Crystal record: NdCuP2 (I-4m2)

NdCuP2 was built from YNiP2 (I-4m2) by replacing Ni by Cu, then replacing Y by Nd.

The geometry is from PBEsol (VASP, 500 eV cutoff) under symmetry constraints. Single-point runs followed with the hybrid HSE06 (our DFT code). Values from the machine-learned potential PET-OMat-S and r2SCAN (VASP) follow a separate relaxation.

Computing times, on virtual CPUs of a shared AMD EPYC server
Method | k-points | One run
PBEsol (VASP) | 10×10×10 | not given
r2SCAN (VASP) | 10×10×10 | not given
HSE06 (our DFT code) | 8×8×8 | 2.8 min on 6 CPUs
PET-OMat-S | n/a | under 1 s on 1 CPU
One run is the wall time to compute the 4-atom cell from scratch, at fixed geometry with those k-points, plus any analysis of its bands, orbitals and charges, which differs between methods.

The formation energy's elemental references include orthorhombic P. PBEsol: Without U the 4f levels lie too near the Fermi level. HSE06: An open 4f shell can settle in one of several states, which need not be the lowest. r2SCAN: Without U the 4f levels lie too near the Fermi level. The Fermi velocity is from interpolated bands, which at times puts it 10 to 20% too low. HSE06 tends to make a metal's bands too wide and its moments too large, so a GGA is often nearer to measurement. The density of states is a broadened average over interpolated bands, and can be 20% or more from the value at the Fermi level itself. Bulk NdCuP2 was computed with parallel spins. At its relaxed geometry under PBEsol, the lower of two antiparallel starts ends within 15 meV per magnetic atom, so the true order is left open.

The crystal is tetragonal (I-4m2). Its primitive cell in fractional coordinates:
a, b, c = 3.926, 3.926, 5.375 Å; α, β, γ = 111.42°, 68.58°, 90°
P 0.3795 0.6205 0.2411
P 0.6205 0.3795 0.7589
Cu 0.25 0.25 0.5
Nd 0 0 0

Property | PBEsol | HSE06 | PET-OMat-S | r2SCAN
Formation energy (eV/atom) | −0.879 | n/a | −0.828 | −0.956
Spin moment per atom (μB) | 0.80 | 0.74 | n/a | 0.78
Volume per atom (Å³) | 17.73 | n/a | 18.79 | 18.46
Bulk modulus (GPa) | n/a | n/a | 96 | n/a
Density of states at E_F (states/eV per atom) | 1.58 | 0.17 | n/a | 0.60
Mean Fermi velocity (10⁵ m/s) | 1.0 | n/a | n/a | 2.1

It has no band gap in PBEsol, and the states at the Fermi level are mainly Nd f. It has none in HSE06 either.

At 0 K, PET-OMat-S finds no imaginary vibration in a supercell of 32 atoms.